Relaxed structures: BaPt2As

Films of BaPt2As with (110) faces were cut to different thicknesses. Each has the bulk's composition, and bare surfaces. The in-plane lattice was held at the bulk's, and all atoms relaxed.

BaPt2As (I-42d), relaxed in PBEsol (GPAW):
{"group": "I-42d", "cell": {"a": 5.189, "c": 16.166}, "sites": [["As", "4b", 0, 0, 0.5], ["Ba", "4a", 0, 0, 0], ["Pt", "8d", 0.0217, 0.25, 0.625]]}

The (110) surface of BaPt2As (I-42d), 5.5 Å film, relaxed in r2SCAN (VASP):
12
Lattice="7.3977 0 0 -3.6989 8.0832 0 0 0 18.3126" pbc="T T F"
Pt 4.426 2.308 6.627
As -1.528 4.12 7.241
Ba 1.986 3.895 7.613
Pt 6.383 1.965 8.335
Pt -2.566 5.932 8.358
Ba 3.699 0.055 9.156
As 3.699 7.96 9.156
Pt 1.015 1.965 9.978
Pt 2.566 5.932 9.954
Ba 5.412 3.895 10.7
As 1.528 4.12 11.071
Pt 2.972 2.308 11.686

The (110) surface of BaPt2As (I-42d), 5.5 Å film, relaxed in PBEsol (GPAW):
12
Lattice="7.3383 0 0 -3.6691 8.0828 0 0 0 18.3126" pbc="T T F"
Pt 4.375 2.31 6.656
As -1.504 4.121 7.246
Ba 1.965 3.891 7.641
Pt 6.325 1.963 8.339
Pt -2.546 5.93 8.368
Ba 3.669 0.063 9.156
As 3.669 7.961 9.156
Pt 2.546 5.93 9.944
Pt 1.013 1.963 9.973
Ba 5.373 3.891 10.672
As 1.504 4.121 11.066
Pt 2.963 2.31 11.657

The (110) surface of BaPt2As (I-42d), 7.3 Å film, relaxed in r2SCAN (VASP):
16
Lattice="7.3977 0 0 -3.6989 8.0832 0 0 0 20.1428" pbc="T T F"
Pt 4.359 2.274 6.601
As -1.657 4.096 7.281
Ba 2.01 3.899 7.668
Pt -2.696 5.964 8.229
Pt 6.334 2.024 8.342
As 3.666 8.023 9.046
Ba 3.686 0.046 9.33
Pt 0.942 1.966 10.043
Pt 2.792 6.008 10.1
Ba -1.862 4.088 10.813
As 1.816 3.981 11.097
Pt 0.786 6.065 11.801
Pt 2.852 1.922 11.914
Ba -3.538 7.94 12.474
As 3.892 0.054 12.862
Pt -1.19 6.316 13.541

The (110) surface of BaPt2As (I-42d), 7.3 Å film, relaxed in PBEsol (GPAW):
16
Lattice="7.3383 0 0 -3.6691 8.0828 0 0 0 20.1428" pbc="T T F"
Pt 4.308 2.266 6.649
As -1.635 4.095 7.291
Ba 1.99 3.898 7.713
Pt -2.664 5.968 8.234
Pt 6.277 2.026 8.364
As 3.641 8.023 9.037
Ba 3.654 0.054 9.34
Pt 0.94 1.959 10.054
Pt 2.774 6 10.089
Ba -1.849 4.096 10.802
As 1.806 3.982 11.106
Pt 0.773 6.067 11.779
Pt 2.84 1.927 11.909
Ba -3.514 7.94 12.429
As 3.869 0.053 12.852
Pt -1.196 6.308 13.493
